Crystal record: HfTa3Nb2Ru6 (P4mm)

HfTa3Nb2Ru6 was derived from TiTa3Nb2Ru6 (P4mm; itself made from TaRu by substitution) by replacing Ti by Hf.

The geometry is from r2SCAN (500 eV cutoff) under symmetry constraints. Values from the hybrid HSE06, PBEsol and the machine-learned potential SevenNet-l3i5 follow a separate relaxation.

Computing times, on virtual CPUs of a shared AMD EPYC server
Method | k-points | One run
r2SCAN | 11×11×2 | 2.1 min on 1 CPU
PBEsol | 11×11×2 | 86 s on 1 CPU
r2SCAN (second run) | 11×11×2 | 75 s on 1 CPU
HSE06 | 10×10×2 | 98 s on 8 CPUs
HISS | 10×10×2 | 85 s on 8 CPUs
SevenNet-l3i5 | n/a | under 1 s on 1 CPU
One run is the wall time to compute the 12-atom cell from scratch, at fixed geometry with those k-points, plus any analysis of its bands, orbitals and charges, which differs between methods.

HSE06 tends to make a metal's bands too wide and its moments too large, so a GGA is often nearer to measurement. The density of states is a broadened average over interpolated bands, and can be 20% or more from the value at the Fermi level itself.

Tetragonal, P4mm (No. 99), with a = 3.095 Å, c = 20.030 Å
Hf 1b (1/2, 1/2, 0.7504)
Nb 1b (1/2, 1/2, 0.2498), 1b (1/2, 1/2, 0.5848)
Ru 1a (0, 0, 0.9998), 1a (0, 0, 0.1555), 1a (0, 0, 0.3426), 1a (0, 0, 0.4966), 1a (0, 0, 0.6674), 1a (0, 0, 0.8372)
Ta 1b (1/2, 1/2, 0.0819), 1b (1/2, 1/2, 0.4179), 1b (1/2, 1/2, 0.9162)

Property | r2SCAN | HSE06 | PBEsol | SevenNet-l3i5
Formation energy (eV/atom) | −0.402 | −0.519 | −0.330 | −0.340
Volume per atom (Å³) | 15.99 | 15.89 | 15.70 | 16.55
Bulk modulus (GPa) | 240 | n/a | 247 | n/a
Density of states within 0.4 eV of E_F (states/eV per atom) | 0.78 | 0.55 | 0.86 | n/a
Shear modulus (GPa) | 85 | n/a | 82 | n/a
Debye temperature from elasticity (K) | 338 | n/a | 331 | n/a
Highest phonon at Γ (cm⁻¹) | n/a | n/a | 215 | 183

It has no band gap in r2SCAN, and the states at the Fermi level are mainly Ru d and Nb d. It has none in HSE06 or HISS either.

At 0 K, PBEsol finds no imaginary vibration at the zone centre, though SevenNet-l3i5 finds it unstable, with imaginary vibration at the zone centre (down to 48i cm⁻¹).